Relaxed structures: GeSi3

Biaxial strain was applied to GeSi3 in the (0001) plane. Positive strain is tensile. The atoms and the rest of the lattice relaxed, so that the only stress is the imposed one.

GeSi3 (P3m1), -2.4% biaxial strain in the (0001) plane, relaxed in PBEsol (Quantum ESPRESSO):
{"group": "P3m1", "cell": {"a": 3.769, "c": 6.434}, "sites": [["Ge", "1a", 0, 0, 0.9342], ["Si", "1a", 0, 0, 0.5614], ["Si", "1c", "2/3", "1/3", 0.0692], ["Si", "1c", "2/3", "1/3", 0.4352]]}

GeSi3 (P3m1), -1.2% biaxial strain in the (0001) plane, relaxed in PBEsol (Quantum ESPRESSO):
{"group": "P3m1", "cell": {"a": 3.816, "c": 6.404}, "sites": [["Ge", "1a", 0, 0, 0.9355], ["Si", "1a", 0, 0, 0.5601], ["Si", "1c", "2/3", "1/3", 0.068], ["Si", "1c", "2/3", "1/3", 0.4364]]}

GeSi3 (P3m1), +1.2% biaxial strain in the (0001) plane, relaxed in PBEsol (Quantum ESPRESSO):
{"group": "P3m1", "cell": {"a": 3.908, "c": 6.353}, "sites": [["Ge", "1a", 0, 0, 0.9378], ["Si", "1a", 0, 0, 0.5578], ["Si", "1c", "2/3", "1/3", 0.066], ["Si", "1c", "2/3", "1/3", 0.4384]]}

GeSi3 (P3m1), +2.4% biaxial strain in the (0001) plane, relaxed in PBEsol (Quantum ESPRESSO):
{"group": "P3m1", "cell": {"a": 3.955, "c": 6.331}, "sites": [["Ge", "1a", 0, 0, 0.9389], ["Si", "1a", 0, 0, 0.5567], ["Si", "1c", "2/3", "1/3", 0.0651], ["Si", "1c", "2/3", "1/3", 0.4393]]}

GeSi3 (P3m1), +2.4% biaxial strain in the (0001) plane, other dimensions held, relaxed in PBEsol (Quantum ESPRESSO):
{"group": "P3m1", "cell": {"a": 3.955, "c": 6.377}, "sites": [["Ge", "1a", 0, 0, 0.9385], ["Si", "1a", 0, 0, 0.5572], ["Si", "1c", "2/3", "1/3", 0.0655], ["Si", "1c", "2/3", "1/3", 0.4388]]}
